Relaxed structures: SnGe4C

A uniaxial stress strained SnGe4C along [001]. Positive strain is tensile. Indices refer to the conventional cell of the ordered crystal (Cm). The atoms and the rest of the lattice relaxed, so that the only stress is the imposed one.

SnGe4C (Cm), relaxed in r2SCAN (VASP):
{"group": "Cm", "cell": {"a": 12.821, "b": 3.823, "c": 5.494, "beta": 114.85}, "sites": [["C", "2a", 0.0092, 0, 0.0179], ["Ge", "2a", 0.0042, 0.5, 0.2023], ["Ge", "2a", 0.144, 0, 0.9265], ["Ge", "2a", 0.1542, 0.5, 0.6654], ["Ge", "2a", 0.3352, 0, 0.303], ["Sn", "2a", 0.3532, 0.5, 0.635]]}

SnGe4C (Cm), relaxed in PBEsol (GPAW):
{"group": "Cm", "cell": {"a": 12.812, "b": 3.804, "c": 5.496, "beta": 114.89}, "sites": [["C", "2a", 0.0086, 0, 0.0191], ["Ge", "2a", 0.0043, 0.5, 0.1992], ["Ge", "2a", 0.1436, 0, 0.9273], ["Ge", "2a", 0.154, 0.5, 0.6638], ["Ge", "2a", 0.3356, 0, 0.3028], ["Sn", "2a", 0.3538, 0.5, 0.6377]]}

SnGe4C (Cm), -0.5% uniaxial strain along [001], relaxed in r2SCAN (VASP):
{"group": "Cm", "cell": {"a": 12.824, "b": 3.829, "c": 5.466, "beta": 114.7}, "sites": [["C", "2a", 0.0092, 0, 0.0181], ["Ge", "2a", 0.0041, 0.5, 0.2024], ["Ge", "2a", 0.144, 0, 0.9264], ["Ge", "2a", 0.1544, 0.5, 0.6654], ["Ge", "2a", 0.3351, 0, 0.3028], ["Sn", "2a", 0.3533, 0.5, 0.635]]}

SnGe4C (Cm), -0.5% uniaxial strain along [001], relaxed in PBEsol (GPAW):
{"group": "Cm", "cell": {"a": 12.817, "b": 3.81, "c": 5.469, "beta": 114.74}, "sites": [["C", "2a", 0.0086, 0, 0.0193], ["Ge", "2a", 0.0043, 0.5, 0.1993], ["Ge", "2a", 0.1436, 0, 0.9272], ["Ge", "2a", 0.1543, 0.5, 0.6639], ["Ge", "2a", 0.3354, 0, 0.3025], ["Sn", "2a", 0.3539, 0.5, 0.6378]]}

SnGe4C (Cm), -1% uniaxial strain along [001], relaxed in r2SCAN (VASP):
{"group": "Cm", "cell": {"a": 12.827, "b": 3.835, "c": 5.439, "beta": 114.56}, "sites": [["C", "2a", 0.0092, 0, 0.0183], ["Ge", "2a", 0.0041, 0.5, 0.2024], ["Ge", "2a", 0.1439, 0, 0.9263], ["Ge", "2a", 0.1545, 0.5, 0.6654], ["Ge", "2a", 0.3349, 0, 0.3025], ["Sn", "2a", 0.3534, 0.5, 0.6351]]}

SnGe4C (Cm), -1% uniaxial strain along [001], relaxed in PBEsol (GPAW):
{"group": "Cm", "cell": {"a": 12.821, "b": 3.816, "c": 5.441, "beta": 114.59}, "sites": [["C", "2a", 0.0086, 0, 0.0196], ["Ge", "2a", 0.0042, 0.5, 0.1994], ["Ge", "2a", 0.1435, 0, 0.9271], ["Ge", "2a", 0.1545, 0.5, 0.6639], ["Ge", "2a", 0.3352, 0, 0.3021], ["Sn", "2a", 0.354, 0.5, 0.6379]]}

SnGe4C (Cm), -1.5% uniaxial strain along [001], relaxed in r2SCAN (VASP):
{"group": "Cm", "cell": {"a": 12.83, "b": 3.841, "c": 5.411, "beta": 114.41}, "sites": [["C", "2a", 0.0092, 0, 0.0186], ["Ge", "2a", 0.004, 0.5, 0.2025], ["Ge", "2a", 0.1439, 0, 0.9261], ["Ge", "2a", 0.1547, 0.5, 0.6655], ["Ge", "2a", 0.3347, 0, 0.3022], ["Sn", "2a", 0.3535, 0.5, 0.6352]]}

SnGe4C (Cm), -1.5% uniaxial strain along [001], relaxed in PBEsol (GPAW):
{"group": "Cm", "cell": {"a": 12.826, "b": 3.822, "c": 5.414, "beta": 114.44}, "sites": [["C", "2a", 0.0086, 0, 0.0198], ["Ge", "2a", 0.0041, 0.5, 0.1995], ["Ge", "2a", 0.1434, 0, 0.9269], ["Ge", "2a", 0.1547, 0.5, 0.664], ["Ge", "2a", 0.335, 0, 0.3018], ["Sn", "2a", 0.3541, 0.5, 0.638]]}

SnGe4C (Cm), -1.5% uniaxial strain along [001], other dimensions held, relaxed in r2SCAN (VASP):
{"group": "Cm", "cell": {"a": 12.786, "b": 3.824, "c": 5.411, "beta": 114.52}, "sites": [["C", "2a", 0.0092, 0, 0.019], ["Ge", "2a", 0.0041, 0.5, 0.2022], ["Ge", "2a", 0.1439, 0, 0.9263], ["Ge", "2a", 0.1545, 0.5, 0.6652], ["Ge", "2a", 0.3349, 0, 0.3021], ["Sn", "2a", 0.3534, 0.5, 0.6352]]}

SnGe4C (Cm), -1.5% uniaxial strain along [001], other dimensions held, relaxed in PBEsol (GPAW):
{"group": "Cm", "cell": {"a": 12.779, "b": 3.804, "c": 5.414, "beta": 114.56}, "sites": [["C", "2a", 0.0086, 0, 0.0202], ["Ge", "2a", 0.0042, 0.5, 0.1993], ["Ge", "2a", 0.1435, 0, 0.9271], ["Ge", "2a", 0.1545, 0.5, 0.6637], ["Ge", "2a", 0.3352, 0, 0.3017], ["Sn", "2a", 0.354, 0.5, 0.6379]]}
